Relaxed structures: TiIrO4

Films of TiIrO4 with (100) faces were cut to different thicknesses. Each has the bulk's composition, and bare surfaces. Indices refer to the conventional cell of the ordered crystal (Cmmm). On the tetragonal axes of the simpler crystal in which Ti and Ir aren't told apart, (100) is of the type {110}. The in-plane lattice was held at the bulk's, and all atoms relaxed.

The (100) surface of TiIrO4 (Cmmm), 6.4 Å film, relaxed in PBEsol (Quantum ESPRESSO):
12
Lattice="3.0597 0 0 0 6.4495 0 0 0 18.6774" pbc="T T F"
O 0 0 6.496
Ti 1.53 0 7.518
O 1.53 1.996 7.72
O 1.53 4.454 7.72
Ir 0 3.225 7.87
O 0 0 8.932
O 0 3.225 9.746
Ir 0 0 10.807
O 1.53 1.229 10.958
O 1.53 5.22 10.958
Ti 1.53 3.225 11.159
O 0 3.225 12.181

The (100) surface of TiIrO4 (Cmmm), 9.6 Å film, relaxed in PBEsol (Quantum ESPRESSO):
18
Lattice="3.0597 0 0 0 6.4495 0 0 0 21.885" pbc="T T F"
O 0 0 6.548
Ti 1.53 0 7.579
O 1.53 2.005 7.68
O 1.53 4.444 7.68
Ir 0 3.225 7.786
O 0 0 9.008
O 0 3.225 9.702
Ir 0 0 10.942
O 1.53 1.257 10.942
Ti 1.53 3.225 10.942
O 1.53 5.193 10.942
O 0 3.225 12.183
O 0 0 12.877
Ir 0 3.225 14.099
O 1.53 2.005 14.205
O 1.53 4.444 14.205
Ti 1.53 0 14.306
O 0 0 15.337

The (100) surface of TiIrO4 (Cmmm), 12.8 Å film, relaxed in PBEsol (Quantum ESPRESSO):
24
Lattice="3.0597 0 0 0 6.4495 0 0 0 25.0926" pbc="T T F"
O 0 0 6.514
Ti 1.53 0 7.545
O 1.53 2.004 7.692
O 1.53 4.445 7.692
Ir 0 3.225 7.827
O 0 0 8.961
O 0 3.225 9.719
Ir 0 0 10.869
O 1.53 1.256 10.917
O 1.53 5.193 10.917
Ti 1.53 3.225 11.028
O 0 3.225 12.192
O 0 0 12.901
Ti 1.53 0 14.064
O 1.53 1.969 14.176
Ir 0 3.225 14.223
O 1.53 4.481 14.176
O 0 0 15.374
O 0 3.225 16.132
Ir 0 0 17.266
O 1.53 1.22 17.4
O 1.53 5.229 17.4
Ti 1.53 3.225 17.548
O 0 3.225 18.578
